Relaxed structures: TaRu5Si4

Films of TaRu5Si4 with (101) faces were cut to different thicknesses. Each has the bulk's composition, and bare surfaces. Indices refer to the conventional cell of the ordered crystal (P4/mmm). The in-plane lattice was held at the bulk's, and all atoms relaxed.

The (101) surface of TaRu5Si4 (P4/mmm), 5.7 Å film, relaxed in r2SCAN:
20
Lattice="15.6445 0 0 0 2.9077 0 0 0 18.1558" pbc="T T F"
Ru 1.531 1.454 6.672
Si 9.202 0 6.778
Si 12.585 0 6.903
Ta 15.195 0 7.327
Ru 4.179 1.454 7.575
Ru 7.638 1.454 7.774
Ru 10.8 1.454 7.772
Si 2.447 0 8.475
Si 5.761 0 8.513
Ru 13.429 1.454 8.817
Ru 0.591 1.454 9.339
Si 8.259 0 9.642
Si 11.573 0 9.681
Ru 3.22 1.454 10.384
Ru 6.382 1.454 10.382
Ru 9.841 1.454 10.581
Ta 14.47 0 10.828
Si 1.436 0 11.253
Si 4.818 0 11.378
Ru 12.489 1.454 11.484

The (101) surface of TaRu5Si4 (P4/mmm), 5.7 Å film, relaxed in PBEsol:
20
Lattice="15.6002 0 0 0 2.9026 0 0 0 18.1558" pbc="T T F"
Ru 1.509 1.451 6.664
Si 9.173 0 6.793
Si 12.512 0 6.926
Ta 15.133 0 7.325
Ru 4.167 1.451 7.541
Ru 7.602 1.451 7.774
Ru 10.748 1.451 7.827
Si 2.441 0 8.435
Si 5.722 0 8.529
Ru 13.392 1.451 8.838
Ru 0.589 1.451 9.318
Si 8.258 0 9.627
Si 11.539 0 9.721
Ru 3.232 1.451 10.329
Ru 6.378 1.451 10.382
Ru 9.814 1.451 10.615
Ta 14.448 0 10.831
Si 1.468 0 11.23
Si 4.807 0 11.363
Ru 12.472 1.451 11.491

The (101) surface of TaRu5Si4 (P4/mmm), 8.6 Å film, relaxed in r2SCAN:
30
Lattice="15.6445 0 0 0 2.9077 0 0 0 21.0077" pbc="T T F"
Si 9.281 0 6.697
Ru 1.564 1.454 6.696
Si 12.6 0 6.794
Ta 15.262 0 7.274
Ru 4.408 1.454 7.527
Ru 7.716 1.454 7.742
Ru 10.813 1.454 7.807
Si 2.667 0 8.333
Si 5.89 0 8.588
Ru 13.422 1.454 8.721
Ru 0.817 1.454 9.38
Si 8.521 0 9.459
Si 11.625 0 9.754
Ru 3.551 1.454 10.272
Ta 14.562 0 10.504
Ru 6.739 1.454 10.504
Ru 9.927 1.454 10.735
Si 1.853 0 11.254
Si 4.958 0 11.548
Ru 12.662 1.454 11.627
Ru 0.057 1.454 12.287
Si 7.589 0 12.42
Si 10.812 0 12.675
Ru 2.666 1.454 13.2
Ru 5.763 1.454 13.266
Ru 9.071 1.454 13.48
Ta 13.861 0 13.734
Si 0.878 0 14.213
Si 4.197 0 14.311
Ru 11.914 1.454 14.312

The (101) surface of TaRu5Si4 (P4/mmm), 8.6 Å film, relaxed in PBEsol:
30
Lattice="15.6002 0 0 0 2.9026 0 0 0 21.0077" pbc="T T F"
Si 9.204 0 6.713
Ru 1.514 1.451 6.695
Si 12.479 0 6.841
Ta 15.167 0 7.285
Ru 4.377 1.451 7.489
Ru 7.63 1.451 7.746
Ru 10.705 1.451 7.89
Si 2.649 0 8.3
Si 5.808 0 8.636
Ru 13.342 1.451 8.745
Si 8.514 0 9.431
Ru 0.811 1.451 9.361
Si 11.567 0 9.806
Ru 3.578 1.451 10.222
Ta 14.52 0 10.504
Ru 6.72 1.451 10.504
Ru 9.863 1.451 10.785
Si 1.874 0 11.202
Si 4.927 0 11.577
Ru 12.629 1.451 11.646
Ru 0.098 1.451 12.263
Si 7.632 0 12.372
Si 10.791 0 12.708
Ru 2.736 1.451 13.118
Ru 5.81 1.451 13.261
Ru 9.063 1.451 13.519
Ta 13.873 0 13.723
Si 0.961 0 14.167
Si 4.237 0 14.295
Ru 11.926 1.451 14.312

The (101) surface of TaRu5Si4 (P4/mmm), 11.4 Å film, relaxed in r2SCAN:
40
Lattice="15.6445 0 0 0 2.9077 0 0 0 23.8595" pbc="T T F"
Ru 1.415 1.454 6.618
Si 9.115 0 6.706
Si 12.464 0 6.941
Ta 15.136 0 7.287
Ru 4.399 1.454 7.378
Ru 7.531 1.454 7.736
Ru 10.643 1.454 7.905
Si 2.668 0 8.148
Si 5.67 0 8.711
Ru 13.349 1.454 8.824
Ru 0.894 1.454 9.319
Si 8.424 0 9.383
Si 11.5 0 9.776
Ru 3.745 1.454 10.139
Ta 14.675 0 10.533
Ru 6.679 1.454 10.517
Ru 9.649 1.454 10.823
Si 2.039 0 11.024
Ru 12.421 1.454 11.585
Si 4.948 0 11.703
Si 7.989 0 12.157
Ru 0.517 1.454 12.274
Si 10.898 0 12.836
Ru 3.288 1.454 13.036
Ta 13.906 0 13.326
Ru 6.259 1.454 13.343
Ru 9.192 1.454 13.721
Si 1.437 0 14.083
Si 4.513 0 14.476
Ru 12.044 1.454 14.54
Ru 15.232 1.454 15.035
Si 7.267 0 15.148
Si 10.269 0 15.711
Ru 2.294 1.454 15.954
Ru 5.406 1.454 16.123
Ru 8.538 1.454 16.482
Ta 13.446 0 16.572
Si 0.473 0 16.919
Si 3.822 0 17.154
Ru 11.522 1.454 17.241

The (101) surface of TaRu5Si4 (P4/mmm), 11.4 Å film, relaxed in PBEsol:
40
Lattice="15.6002 0 0 0 2.9026 0 0 0 23.8595" pbc="T T F"
Ru 1.402 1.451 6.648
Si 9.066 0 6.698
Si 12.384 0 6.963
Ta 15.076 0 7.313
Ru 4.385 1.451 7.372
Ru 7.481 1.451 7.737
Ru 10.559 1.451 7.952
Si 2.667 0 8.161
Si 5.64 0 8.727
Ru 13.278 1.451 8.834
Ru 0.891 1.451 9.324
Si 8.446 0 9.356
Si 11.455 0 9.807
Ru 3.744 1.451 10.125
Ta 14.627 0 10.525
Ru 6.674 1.451 10.516
Ru 9.629 1.451 10.854
Si 2.038 0 11.037
Ru 12.404 1.451 11.593
Si 4.955 0 11.691
Si 7.946 0 12.168
Ru 0.496 1.451 12.266
Si 10.862 0 12.823
Ru 3.271 1.451 13.006
Ta 13.874 0 13.334
Ru 6.226 1.451 13.344
Ru 9.157 1.451 13.734
Si 1.445 0 14.053
Si 4.455 0 14.503
Ru 12.009 1.451 14.536
Ru 15.222 1.451 15.025
Si 7.26 0 15.132
Si 10.234 0 15.699
Ru 2.341 1.451 15.907
Ru 5.42 1.451 16.123
Ta 13.425 0 16.547
Ru 8.516 1.451 16.488
Si 0.516 0 16.896
Si 3.834 0 17.162
Ru 11.498 1.451 17.211
